Relaxed structures: VPO3

A second layer was laid on a sheet of VPO3, in different stackings. The atoms and the in-plane lattice relaxed, and the threefold axis kept the layers from sliding.

A sheet of VPO3, relaxed in PBE+D3(BJ) (doubtful):
10
Lattice="4.6894 0 0 -2.3447 4.0612 0 0 0 15.7651" pbc="T T F"
O 1.59 0.047 6.451
O 3.854 1.354 6.451
O 1.59 2.661 6.451
P 2.345 1.354 6.819
V 0 0 7.883
V 0 2.707 7.883
P 2.345 1.354 8.946
O 3.099 0.047 9.314
O 0.836 1.354 9.314
O 3.099 2.661 9.314

A sheet of VPO3, two layers, parallel, O over a deeper O, spin-polarized, relaxed in PBE+D3(BJ) (doubtful: the cells may be in different spin or electronic states, so their differences needn't come from the stated change):
20
Lattice="5.0015 0 0 -2.5007 4.3314 0 0 0 21.6864" pbc="T T F"
O 1.531 0 6.618
O -0.765 1.326 6.618
O 1.735 3.006 6.618
P 0 0 6.935
V 2.501 1.444 7.99
V 0 2.888 7.99
P 0 0 9.012
O 3.473 0 9.341
O 0.764 1.324 9.341
O -1.736 3.008 9.341
O 1.529 0 12.345
O -0.764 1.324 12.345
O 1.736 3.008 12.345
P 0 0 12.674
V 2.501 1.444 13.697
V 0 2.888 13.697
P 0 0 14.751
O 3.471 0 15.068
O 0.765 1.326 15.068
O -1.735 3.006 15.068

A sheet of VPO3, two layers, turned 180°, O over O, spin-polarized, relaxed in PBE+D3(BJ) (doubtful: the cells may be in different spin or electronic states, so their differences needn't come from the stated change):
20
Lattice="5.0005 0 0 -2.5003 4.3306 0 0 0 22.3864" pbc="T T F"
O 1.53 0 6.844
O -0.765 1.325 6.844
O 1.735 3.005 6.844
P 0 0 7.163
V 2.5 1.444 8.214
V 0 2.887 8.214
P 0 0 9.241
O 3.472 0 9.569
O 0.764 1.324 9.569
O -1.736 3.007 9.569
O 3.472 0 12.818
O 0.764 1.324 12.818
O -1.736 3.007 12.818
P 0 0 13.145
V 2.5 1.444 14.173
V 0 2.887 14.173
P 0 0 15.223
O 1.53 0 15.542
O -0.765 1.325 15.542
O 1.735 3.005 15.542
